Crystal record: Ni2AlIn (Pmmm)

This crystal was derived from NiIn (P6/mmm) by making a 1 + 1 superlattice of In and Al (11-20) planes.

Our DFT code relaxed the cell in r2SCAN, with our DFT code's soft PAW datasets, plane waves to 500 eV, Gaussian smearing of 0.1 eV. A copy was also relaxed with the hybrid HSE06 (our DFT code) and the machine-learned potential MACE-MPA-0.

Computing times, on virtual CPUs of a shared AMD EPYC server
Method | k-points | One run
r2SCAN (our DFT code) | 8×6×4 | 2.1 min on 1 CPU
r2SCAN (VASP) | 8×6×4 | not given
mBEEF (VASP) | 8×6×4 | not given
r2SCAN (our DFT code, second run) | 8×6×4 | 2.6 min on 2 CPUs
HSE06 (our DFT code) | 8×6×4 | 3.4 min on 8 CPUs
MACE-MPA-0 | n/a | under 1 s on 1 CPU
One run is the wall time to compute the 12-atom cell from scratch, at fixed geometry with those k-points, plus any analysis of its bands, orbitals and charges, which differs between methods.

The properties listed below are for a state with no moment on Ni. HSE06 tends to make a metal's bands too wide and its moments too large, so a GGA is often nearer to measurement. The density of states is a broadened average over interpolated bands, and can be 20% or more from the value at the Fermi level itself.

data_Ni2AlIn
_symmetry_space_group_name_H-M 'Pmmm'
_symmetry_Int_Tables_number 47
_cell_length_a 4.157
_cell_length_b 5.119
_cell_length_c 8.703
_cell_angle_alpha 90
_cell_angle_beta 90
_cell_angle_gamma 90
loop_
_atom_site_label
_atom_site_fract_x
_atom_site_fract_y
_atom_site_fract_z
Ni1 0 0.234 0.2451
Ni2 0 0 0.5
Ni3 0 0.5 0
Al1 0 0 0
In1 0 0.5 0.5
Al2 0.5 0 0.3377
In2 0.5 0.5 0.1754

At 0 K, PBEsol in our DFT code finds no imaginary vibration at the zone centre.

Method | Formation energy (eV/atom) | Volume per atom (Å³) | Bulk modulus (GPa) | Density of states within 0.4 eV of E_F (states/eV per atom)
r2SCAN | −0.326 | 15.43 | n/a | 0.44
HSE06 | −0.348 | 15.44 | n/a | 0.33
MACE-MPA-0 | −0.292 | 15.97 | 102 | n/a

It has no band gap in r2SCAN. It has none in HSE06 either.